Monoclinic C6H2I4 from first principles

C6H2I4 was derived from C6H2F4 (P21/c) by replacing F by Cl, then replacing Cl by I.

The geometry is from rVV10 (our DFT code, 420 eV cutoff) under symmetry constraints. Single-point runs followed with the hybrid HSE06+D3(BJ) (VASP) and r2SCAN+D3(BJ) (GPAW).

Computing times, on virtual CPUs of a shared AMD EPYC server
Method | k-points | One run
rVV10 (our DFT code) | 5×2×3 | 72 s on 1 CPU
r2SCAN+D3(BJ) (GPAW) | 5×2×3 | not given
MS-B86bl (VASP) | 5×2×3 | not given
DD-RSH-CAM (VASP) | 3×1×2 | not given
HSE06+D3(BJ) (VASP) | 4×2×2 | not given
HSE06+BSE (VASP) | 5×2×3 | not given
One run is the wall time to compute the 24-atom cell from scratch, at fixed geometry with those k-points, plus any analysis of its bands, orbitals and charges, which differs between methods. One run of DD-RSH-CAM (VASP) leaves out the run for its permittivity. Semilocal runs correct the energies, forces and stresses of HSE06+D3(BJ) (VASP) for a coarse k-mesh, and a single run's time leaves them out. The time of a method with +BSE in its name includes its semilocal bands and screening, but not the run whose gap it borrows.

The cell's proportions changed by 52% as it relaxed. Spin-orbit coupling is left out of the properties listed below, though the crystal holds I. The formation energy's elemental references include diamond-cubic C and the I2 molecule. The HSE06+D3(BJ) k-mesh is coarse, which can put its gap about 0.05 eV off.

The crystal is monoclinic, P21/c (No. 14), with a = 4.286 Å, b = 11.794 Å, c = 10.084 Å, β = 103.7°. Its sites are H 4e (0.815, 0.1525, 0.1432); C 4e (0.274, 0.4722, 0.3800), 4e (0.451, 0.3863, 0.4602), 4e (0.678, 0.0858, 0.0805); I 4e (0.065, 0.9327, 0.3058), 4e (0.380, 0.2119, 0.4051).

At 0 K, rVV10 finds no imaginary vibration at the zone centre. In rVV10 it is unstable against its elements.

Property | Method and value
Band gap (eV) | rVV10 gives 2.42, HSE06+D3(BJ) gives 3.47, r2SCAN+D3(BJ) gives 2.73
Formation energy (eV/atom) | rVV10 gives 0.021
Volume per atom (Å³) | rVV10 gives 20.64
Bulk modulus (GPa) | rVV10 gives 14
Harmonic-mean electron mass (m_e) | r2SCAN+D3(BJ) gives 1.159

In rVV10 the gap is indirect; the valence edge is mainly I p. r2SCAN+D3(BJ) in our DFT code has no result, as its relaxation didn't settle in 14 steps. The machine-learned potential PET-MAD-S 1.6+D3(BJ) has no result, as it relaxes the crystal to another structure. Excitons were added by the Bethe-Salpeter equation (HSE06+BSE, in VASP), on r2SCAN bands moved rigidly to the gap of HSE06+D3(BJ). In tests, such excitons' binding energies lay 10 to 90% above those of published calculations. The ions are held still. In a polar crystal their screening weakens the real binding, at times severalfold if it is well under 1 eV. The equation's k-mesh and limited bands can put its refractive index 5% off, or 10% near the absorption edge. HSE06's gap is often 1 to 3 eV too narrow in a wide-gap crystal, and about 1 eV in a thin film, which puts the excitons too low by as much, and an index up to 15% too high. In HSE06+BSE, the lowest direct exciton's binding energy is 0.87 eV and the mean refractive index at 589 nm is 2.42. The binding energy counts from the smallest direct gap, and that exciton is dark or weak.